Computed properties of La4Si3O12 (R-3)

This crystal was modelled from La4Ti3O12 (R-3) by replacing Ti by Si.

How was it computed?
VASP relaxed the cell in PBE, with PBE PAW potentials (O, Si, La), a 520 eV cutoff, Gaussian smearing of 0.02 eV, at least 30 steps in each loop of a response to a field. A copy was also relaxed with the machine-learned potential MACE-MPA-0.

Computing times, on virtual CPUs of a shared server
Method | k-points | One run
PBE (VASP) | 4×4×4 | 2.7 min on 2 CPUs
TPSS (VASP) | 4×4×4 | 5.2 min on 4 CPUs
MACE-MPA-0 | n/a | under 1 s on 1 CPU
One run is the wall time to compute the 19-atom cell from scratch, at fixed geometry with those k-points, plus any analysis of its bands, orbitals and charges, which differs between methods.

A machine-learned potential finds that this structure, once disturbed, distorts and gains at least 53 meV per atom. A review of the runs doubts the harmonic-mean electron mass from PBE (VASP) and TPSS (VASP), as the result may have an error that comes from the set-up or the analysis.

Where are the atoms?
The crystal is trigonal (R-3). Its primitive cell in fractional coordinates:
a, b, c = 5.307, 5.307, 9.178 Å; α, β, γ = 90°, 106.8°, 120°
O 0.762 0.6371 0.3584
O 0.2336 0.5964 0.3584
O 0.7213 0.1249 0.3584
O 0.238 0.3629 0.6416
O 0.7664 0.4036 0.6416
O 0.2787 0.8751 0.6416
O 0.0991 0.8122 0.8796
O 0.9326 0.7131 0.1204
O 0.4073 0.2195 0.1204
O 0.9009 0.1878 0.1204
O 0.0674 0.2869 0.8796
O 0.5927 0.7805 0.8796
Si 0 0 0
Si 0.8453 0.4226 0.268
Si 0.1547 0.5774 0.732
La 0.2653 0.1327 0.398
La 0.7347 0.8673 0.602
La 0.5772 0.2886 0.8659
La 0.4228 0.7114 0.1341

What does the calculation predict?
Property | Method and value
Band gap (eV) | PBE gives 3.91
Formation energy (eV/atom) | PBE gives −3.061, MACE-MPA-0 gives −3.203
Volume per atom (Å³) | PBE gives 11.10, MACE-MPA-0 gives 11.13
Harmonic-mean electron mass (m_e) | PBE gives 0.656

In PBE the gap is nearly direct; the valence edge is mainly O p. TPSS in the program VASP disagrees on the harmonic-mean electron mass, giving 1.393 m_e.

What is known of its stability?
At 0 K, MACE-MPA-0 finds it unstable, with imaginary vibration at the zone centre (down to 131i cm⁻¹).